NaAgS (F-43m)

This crystal was modelled from NaLiS (F-43m) by replacing Li by Ag.

Method
r2SCAN: meta-GGA DFT (VASP), gave the structure
HSE06: hybrid DFT (Quantum ESPRESSO), at the r2SCAN geometry

Computing times, on virtual CPUs of a shared Intel Xeon server
Method | k-points | One run
r2SCAN (VASP) | 9×9×9 | not given
rSCAN (Quantum ESPRESSO) | 9×9×9 | 3.4 min on 2 CPUs
MGGAC (VASP) | 9×9×9 | not given
PBEsol0 (VASP) | 5×5×5 | not given
HSE06 (Quantum ESPRESSO) | 5×5×5 | 3.9 min on 8 CPUs
RPA@r2SCAN (VASP) | n/a | not given
One run is the wall time to compute the 3-atom cell from scratch, at fixed geometry with those k-points, plus any analysis of its bands, orbitals and charges, which differs between methods. The RPA's time for a cell covers about twenty starts of its program, on the primitive cell and several k-meshes, which count as one run.

The formation energy's elemental references include the S8 molecule. A mobility here is the drift mobility that phonons alone allow, with no impurities, defects or alloy disorder; a Hall mobility can be 0.6 to 2 times that. It is from the Boltzmann equation at the r2SCAN geometry, with bands fitted to a separate HSE06 run and spin–orbit coupling added. The phonons and couplings are PBEsol's, as the program for them takes no meta-GGA. The phonons are adjusted to match the speeds of sound and zone-centre vibrations of r2SCAN (VASP), and PBEsol's permittivity is lowered by a rule tuned to measured ones. In tests with r2SCAN the mobility was 0.7 to 1.2 times the highest measured one for the purest crystals (Si, Ge, GaAs and InP). Across 33 crystals this ratio was typically 1.3, as it was with PBEsol, and between 0.8 and 5 in four cases out of five. A change of under about 10% can be numerical.

Properties
Band gap (eV): r2SCAN gives 0.74, HSE06 gives 1.31
Formation energy (eV/atom): r2SCAN gives −0.695
Volume per atom (Å³): r2SCAN gives 20.50
Electron mobility at 300 K (mean over directions), in cm²/(V s): r2SCAN gives 169

In r2SCAN the gap is direct; the valence edge is mainly S p and Ag d; the conduction edge is mainly Ag s and S s. The hybrid PBEsol0 in the program VASP disagrees on the band gap, giving 1.94 eV. All-electron LDA in the program FLEUR disagrees on the band gap, giving 0.13 eV.

Stability
At 0 K, r2SCAN finds no imaginary vibration at the zone centre. The RPA's numerical error is about 5 meV per atom in a crystal with a clear gap and 15 in one without, or at times three times that, so it doesn't resolve smaller differences. In RPA@r2SCAN (VASP), at the r2SCAN geometry, this crystal's formation energy from the elements is −0.739 eV/atom.

Structure
The crystal is cubic, F-43m (No. 216), with a = 6.266 Å. Its sites are Ag 4b (0, 0, 1/2); Na 4a (0, 0, 0); S 4c (1/4, 1/4, 1/4).